Crystal record: Mo9Os4Co2 (Cmm2)

The starting structure is that of Mo3Os2 (Cmm2), with the Os on one of its sites replaced by Co.

Method
VASP relaxed the atoms and the lattice in PBE, with PBE PAW potentials (Co, Mo_pv, Os), a 520 eV cutoff, Gaussian smearing of 0.1 eV and 3×3×6 k-points along the computed cell's own vectors. The spins are collinear and spin–orbit coupling is left out, so no moment has an orbital part. An atom's moment is the part within a sphere round it, so the atoms' moments needn't add up to the cell's.

Computing times, on virtual CPUs of a shared Intel Xeon server
Method | k-points | Work | Runs | Total CPU time
PBE (VASP) | 3×3×6 | 1 cell of 30 atoms, relaxed | 6 | 13 h
A total includes any relaxation, mostly from another method's geometry, and further runs for band edges, spin states, other properties or references, whose cells and meshes can differ.

The PBE formation energy is against the pure elements, each relaxed by the same method, and has no fitted corrections. In a test on known compounds, such values lay typically 0.05 eV per atom from measured enthalpies, and over 0.18 in one case of ten.

Structure
The crystal is orthorhombic, Cmm2 (No. 35), with a = 13.381 Å, b = 13.450 Å, c = 4.933 Å. These and the sites are of the conventional cell, and the computed one has 30 atoms.

Element | Site | Position | Spin moment in PBE (μB)
Co | 8f | 0.3361, 0.0957, 0.4935 | 0.00
Mo | 4e | 0, 0.1024, 0.4990 | 0.00
Mo | 4d | 0.3944, 0, 0.9931 | 0.00
Mo | 8f | 0.1676, 0.2067, 0.5029 | 0.00
Mo | 8f | 0.2985, 0.1654, 0.0045 | 0.00
Mo | 4d | 0.1905, 0, 0.7478 | 0.00
Mo | 4e | 0, 0.3231, 0.7499 | 0.00
Mo | 4d | 0.1825, 0, 0.2555 | 0.00
Os | 2b | 0, 1/2, 0.4993 | 0.00
Os | 2a | 0, 0, 0.9854 | 0.00
Os | 8f | 0.0975, 0.1672, 0.0024 | 0.00
Os | 4e | 0, 0.3203, 0.2556 | 0.00

Results
Net spin moment of the 30-atom cell: PBE gives 0.00 μB
Formation energy: PBE gives 0.021 eV/atom
Volume: PBE gives 14.80 Å³ per atom

In PBE the state given has no atom with a moment of 0.1 μB or more, and no gap or one of under 0.1 eV. Its spins started with sizes of 2.5 μB on Co. The crystal was first relaxed from a start with parallel spins, and two other patterns of signs were then tried at that geometry. Both ended with much the same moments as the first. An order that wasn't tried may lie lower. The relaxation kept the symmetry of the atoms and their starting spins. Any distortions of under 0.02 Å were then averaged out.

As the formation energy is positive, the crystal is unstable against its elements in this method.